NaTaF6 (R-3m)

NaTaF6 was derived from RbTaF6 (R-3m) by replacing Rb by Na.

Structure relaxed by HSE06 in the program VASP. Also run on that structure: RPA@r2SCAN (VASP). Relaxed separately: r2SCAN (VASP).

Computing times, on virtual CPUs of a shared Intel Xeon server
Method | k-points | One run
HSE06 (VASP) | 3×3×3 | 5.3 min on 4 CPUs
r2SCAN (VASP) | 6×6×6 | 5.2 min on 2 CPUs
OFR2 (VASP) | 6×6×6 | 3.3 min on 1 CPU
r2SCAN+rVV10 (VASP) | 6×6×6 | 11 min on 2 CPUs
DD-r2SCANH (VASP) | 3×3×3 | 3.4 min on 4 CPUs
RPA@r2SCAN (VASP) | n/a | 61 min on 16 CPUs
HSE06+BSE (VASP) | 4×4×4 | 5.9 min on 16 CPUs
One run is the wall time to compute the 8-atom cell from scratch, at fixed geometry with those k-points, plus any analysis of its bands, orbitals and charges, which differs between methods. One run of DD-r2SCANH (VASP) leaves out the run for its permittivity. Semilocal runs correct the energies, forces and stresses of HSE06 (VASP) for a coarse k-mesh, and a single run's time leaves them out. The time of a method with +BSE in its name includes its semilocal bands and screening, but not the run whose gap it borrows. The RPA's time for a cell covers about twenty starts of its program, on the primitive cell and several k-meshes, which count as one run.

A machine-learned potential finds that this structure, once disturbed, distorts and gains at least 155 meV per atom. The RPA's numerical error is about 5 meV per atom in a crystal with a clear gap and 15 in one without, or at times three times that, so it doesn't resolve smaller differences. Optical values are for the mean permittivity over polarisations, from direct transitions, broadened by 0.1 eV or more, and lack excitons, local fields and phonons. They have a k-mesh of their own (10×10×10), which can leave them a few per cent off. For HSE06 they come from its own bands, often on a coarser mesh. The onset of absorption is not the band gap. In tests on known crystals, it was typically 23% too low in PBEsol and 8% too low in r2SCAN, but 9% too high with the hybrid HSE06. The HSE06 k-mesh is coarse, which can put its gap about 0.05 eV off.

Property | HSE06 | r2SCAN | RPA@r2SCAN
Band gap (eV) | 8.33 | 6.80 | n/a
Formation energy (eV/atom) | −3.201 | −3.304 | −3.147
Volume per atom (Å³) | 16.87 | 15.86 | n/a
Onset of strong absorption (10 per μm), in eV | 8.66 | 7.02 | n/a

In HSE06 the gap is indirect; the conduction edge is mainly Ta d. The hybrid DD-r2SCANH in the program VASP disagrees on the band gap, giving 12.34 eV. Excitons were added by the Bethe-Salpeter equation (HSE06+BSE, in VASP), on PBEsol bands moved rigidly to the gap of HSE06. In tests, such excitons' binding energies lay up to 35% above those of published calculations. The ions are held still. In a polar crystal their screening weakens the real binding, at times severalfold if it is well under 1 eV. The equation's k-mesh and limited bands can put its refractive index 5% off, or 10% near the absorption edge. HSE06's gap is often 1 to 3 eV too narrow in a wide-gap crystal, and about 1 eV in a thin film, which puts the excitons too low by as much, and an index up to 15% too high. In HSE06+BSE, the lowest direct exciton's binding energy is 4.20 eV, the lowest bright exciton's energy is 4.64 eV and the mean refractive index at 589 nm is 1.50. The binding energy counts from the smallest direct gap, and that exciton is dark or weak.

A sample of this composition has been made, with a cell that fits Fm-3m (quoted by Mazej et al., 2007).

At 0 K, the machine-learned potential PET-MAD-S 1.6 finds it unstable, with imaginary vibration at the zone centre (down to 144i cm⁻¹).

The crystal is trigonal (R-3m). Its primitive cell in POSCAR format:
NaTaF6
1.0
2.7507 1.5881 5.1476
-2.7507 1.5881 5.1476
0 -3.1762 5.1476
F Na Ta
6 1 1
Direct
0.5891 0.1044 0.5891
0.4109 0.8956 0.4109
0.5891 0.5891 0.1044
0.4109 0.4109 0.8956
0.1044 0.5891 0.5891
0.8956 0.4109 0.4109
0 0 0
0.5 0.5 0.5